Hf4B3C (Pm-3m)

Hf4B3C was built from HfC (Fm-3m) by replacing 75% of the C by B in an ordered pattern.

VASP relaxed the cell in r2SCAN, with PBE PAW potentials (B, C, Hf_pv), a 520 eV cutoff, Gaussian smearing of 0.1 eV. That geometry also served for RPA@r2SCAN (VASP). A copy was also relaxed with PBEsol (VASP).

Computing times, on virtual CPUs of a shared AMD EPYC server
Method | k-points | One run
r2SCAN (VASP) | 7×7×7 | not given
PBEsol (VASP) | 7×7×7 | not given
MS2 (GPAW) | 7×7×7 | 5.5 min on 2 CPUs
r2SCAN-L (VASP) | 7×7×7 | not given
HSE06 (VASP) | 8×8×8 | not given
RPA@r2SCAN (VASP) | n/a | not given
One run is the wall time to compute the 8-atom cell from scratch, at fixed geometry with those k-points, plus any analysis of its bands, orbitals and charges, which differs between methods. HSE06 (VASP) takes its exact exchange from every second k-point along each axis. The RPA's time for a cell covers about twenty starts of its program, on the primitive cell and several k-meshes, which count as one run.

The formation energy's elemental references include diamond-cubic C. The RPA's numerical error is about 5 meV per atom in a crystal with a clear gap and 15 in one without, or at times three times that, so it doesn't resolve smaller differences. Optical values are for the mean permittivity over polarisations, from direct transitions, broadened by 0.1 eV or more, and lack excitons, local fields and phonons. They have a k-mesh of their own (18×18×18), which can leave them a few per cent off. Free electrons have Gaussian fillings of 0.2 eV here, and an assumed damping of 0.1 eV. In tests on known metals, the reflectance of orange or red light was typically 5 points off, but up to 30 in coloured ones such as copper and gold. In tests on known crystals, the index and extinction at 193 nm were typically 0.1 off, and at times 0.6.

Property | r2SCAN | PBEsol | RPA@r2SCAN
Formation energy (eV/atom) | −0.622 | −0.559 | −0.543
Volume per atom (Å³) | 13.58 | 13.30 | n/a
Reflectance at 589 nm (%) | 55.2 | 52.0 | n/a
Refractive index at 589 nm | 1.62 | 2.14 | n/a
Extinction coefficient at 193 nm | 1.75 | 1.96 | n/a
Bulk modulus (GPa) | n/a | 198 | n/a

It has no band gap in r2SCAN, and the states at the Fermi level are mainly Hf d and B p. It has none in HSE06 either.

At 0 K, the machine-learned potential PET-OMAD-S finds no imaginary vibration in a supercell of 64 atoms.

The crystal is cubic (Pm-3m). Its primitive cell in fractional coordinates:
a, b, c = 4.771, 4.771, 4.771 Å; α, β, γ = 90°, 90°, 90°
B 0.5 0.5 0.5
B 0 0 0.5
B 0 0.5 0
C 0.5 0 0
Hf 0 0 0
Hf 0.5 0.5 0
Hf 0.5 0 0.5
Hf 0 0.5 0.5